Relaxed structures: VSe2

Sheets with different numbers of (0001) layers were taken from layered VSe2, stacked as in the bulk. Each sheet stands free in vacuum, and its atoms and in-plane lattice relaxed.

VSe2 (P-3m1), relaxed in r2SCAN+D3(BJ) (VASP):
{"group": "P-3m1", "cell": {"a": 3.326, "c": 6.172}, "sites": [["Se", "2d", "1/3", "2/3", 0.2513], ["V", "1a", 0, 0, 0]]}

VSe2 (P-3m1), relaxed in rev-vdW-DF2 (Quantum ESPRESSO):
{"group": "P-3m1", "cell": {"a": 3.316, "c": 6.152}, "sites": [["Se", "2d", "1/3", "2/3", 0.2544], ["V", "1a", 0, 0, 0]]}

VSe2 (P-3m1), relaxed in vdW-DF (SIESTA):
{"group": "P-3m1", "cell": {"a": 3.471, "c": 6.654}, "sites": [["Se", "2d", "1/3", "2/3", 0.2388], ["V", "1a", 0, 0, 0]]}

A sheet of VSe2 (P-3m1), 1 layer, relaxed in r2SCAN+D3(BJ) (VASP):
3
Lattice="3.3234 0 0 -1.6617 2.8781 0 0 0 16.1437" pbc="T T F"
Se 1.662 0.959 6.514
V 0 0 8.072
Se 0 1.919 9.63

A sheet of VSe2 (P-3m1), 1 layer, relaxed in rev-vdW-DF2 (Quantum ESPRESSO):
3
Lattice="3.3006 0 0 -1.6503 2.8584 0 0 0 16.1437" pbc="T T F"
Se 1.65 0.953 6.497
V 0 0 8.072
Se 0 1.906 9.646

A sheet of VSe2 (P-3m1), 1 layer, relaxed in vdW-DF (SIESTA):
3
Lattice="3.4655 0 0 -1.7328 3.0012 0 0 0 16.1437" pbc="T T F"
Se 1.733 1 6.479
V 0 0 8.072
Se 0 2.001 9.664

A sheet of VSe2 (P-3m1), 2 layers, relaxed in r2SCAN+D3(BJ) (VASP):
6
Lattice="3.3224 0 0 -1.6612 2.8773 0 0 0 22.3314" pbc="T T F"
Se 1.661 0.959 6.514
V 0 0 8.079
Se 0 1.918 9.625
Se 1.661 0.959 12.706
V 0 0 14.252
Se 0 1.918 15.818

A sheet of VSe2 (P-3m1), 2 layers, relaxed in rev-vdW-DF2 (Quantum ESPRESSO):
6
Lattice="3.3035 0 0 -1.6518 2.861 0 0 0 22.3314" pbc="T T F"
Se 1.652 0.954 6.487
V 0 0 8.07
Se 0 1.907 9.633
Se 1.652 0.954 12.699
V 0 0 14.261
Se 0 1.907 15.845

A sheet of VSe2 (P-3m1), 2 layers, relaxed in vdW-DF (SIESTA):
6
Lattice="3.4674 0 0 -1.7337 3.0029 0 0 0 22.3314" pbc="T T F"
Se 1.734 1.001 6.242
V 0 0 7.839
Se 0 2.002 9.426
Se 1.734 1.001 12.905
V 0 0 14.493
Se 0 2.002 16.089

A sheet of VSe2 (P-3m1), 3 layers, relaxed in r2SCAN+D3(BJ) (VASP):
9
Lattice="3.3236 0 0 -1.6618 2.8783 0 0 0 28.5191" pbc="T T F"
Se 1.662 0.959 6.521
V 0 0 8.086
Se 0 1.919 9.631
Se 1.662 0.959 12.707
V 0 0 14.26
Se 0 1.919 15.812
Se 1.662 0.959 18.888
V 0 0 20.433
Se 0 1.919 21.998

A sheet of VSe2 (P-3m1), 3 layers, relaxed in rev-vdW-DF2 (Quantum ESPRESSO):
9
Lattice="3.3076 0 0 -1.6538 2.8645 0 0 0 28.5191" pbc="T T F"
Se 1.654 0.955 6.494
V 0 0 8.075
Se 0 1.91 9.635
Se 1.654 0.955 12.69
V 0 0 14.26
Se 0 1.91 15.829
Se 1.654 0.955 18.884
V 0 0 20.444
Se 0 1.91 22.025

A sheet of VSe2 (P-3m1), 3 layers, relaxed in vdW-DF (SIESTA):
9
Lattice="3.4691 0 0 -1.7345 3.0043 0 0 0 28.5191" pbc="T T F"
Se 1.735 1.001 6.012
V 0 0 7.608
Se 0 2.003 9.193
Se 1.735 1.001 12.669
V 0 0 14.26
Se 0 2.003 15.85
Se 1.735 1.001 19.326
V 0 0 20.911
Se 0 2.003 22.507

A sheet of VSe2 (P-3m1), 5 layers, relaxed in r2SCAN+D3(BJ) (VASP):
15
Lattice="3.3242 0 0 -1.6621 2.8789 0 0 0 40.8945" pbc="T T F"
Se 1.662 0.96 6.511
V 0 0 8.076
Se 0 1.919 9.621
Se 1.662 0.96 12.707
V 0 0 14.26
Se 0 1.919 15.811
Se 1.662 0.96 18.895
V 0 0 20.447
Se 0 1.919 21.999
Se 1.662 0.96 25.083
V 0 0 26.635
Se 0 1.919 28.188
Se 1.662 0.96 31.273
V 0 0 32.819
Se 0 1.919 34.383

A sheet of VSe2 (P-3m1), 5 layers, relaxed in rev-vdW-DF2 (Quantum ESPRESSO):
15
Lattice="3.3104 0 0 -1.6552 2.8669 0 0 0 40.8945" pbc="T T F"
Se 1.655 0.956 6.488
V 0 0 8.068
Se 0 1.911 9.627
Se 1.655 0.956 12.685
V 0 0 14.254
Se 0 1.911 15.822
Se 1.655 0.956 18.879
V 0 0 20.447
Se 0 1.911 22.016
Se 1.655 0.956 25.073
V 0 0 26.641
Se 0 1.911 28.21
Se 1.655 0.956 31.267
V 0 0 32.827
Se 0 1.911 34.407
